Crystal record: Cu2B2STeSe2 (C2)

This crystal was built from Cu2B2SSe3 (C2) by replacing 33.3% of the Se by Te in an ordered pattern.

How was it computed?
The geometry is from r2SCAN (our DFT code, 500 eV cutoff) under symmetry constraints. Single-point runs followed with the hybrid HSE06 (VASP). Values from PBEsol (our DFT code) follow a separate relaxation.

Computing times, on virtual CPUs of a shared AMD EPYC server
Method | k-points | One run
r2SCAN (our DFT code) | 5×5×5 | 62 s on 1 CPU
PBEsol (our DFT code) | 5×5×5 | 38 s on 1 CPU
r2SCAN+D3(BJ) (our DFT code) | 5×5×5 | 82 s on 1 CPU
HSE06 (VASP) | 3×3×3 | not given
Hartree-Fock (VASP) | 3×3×3 | not given
One run is the wall time to compute the 8-atom cell from scratch, at fixed geometry with those k-points, plus any analysis of its bands, orbitals and charges, which differs between methods.

Spin-orbit coupling is left out of the properties listed below, though the crystal holds Te. The formation energy's elemental references include the S8 molecule.

Where are the atoms?
{"space_group": "C2 (No. 5)", "abc_angstrom": [10.925, 5.307, 5.344], "angles": [90, 117.03, 90], "sites": [["B", "4c", 0.1247, 0.4657, 0.3971], ["S", "2b", 0, 0.2793, 0.5], ["Cu", "4c", 0.1256, 0.0138, 0.8537], ["Te", "2a", 0, 0.6925, 0], ["Se", "4c", 0.25, 0.2293, 0.2967]]}

What is known of its stability?
At 0 K, r2SCAN finds no imaginary vibration at the zone centre. Its r2SCAN energy of mixing from Cu2B2SSe3 and Cu2B2STe3 in the C2 structure is +16 meV/atom.

What does the calculation predict?
Property | Method and value
Band gap (eV) | r2SCAN gives 1.33, HSE06 gives 1.99, PBEsol gives 0.95
Formation energy (eV/atom) | r2SCAN gives −0.150, PBEsol gives −0.105
Volume per atom (Å³) | r2SCAN gives 17.25, PBEsol gives 16.84
Mean static permittivity | r2SCAN gives 10.3
Bulk modulus (GPa) | PBEsol gives 100

In r2SCAN the gap is direct; the valence edge is mainly Cu d and Se p. Hartree-Fock typically makes a semiconductor's gap 5.9 eV too wide. Hartree-Fock in the program VASP disagrees on the band gap, giving 7.95 eV.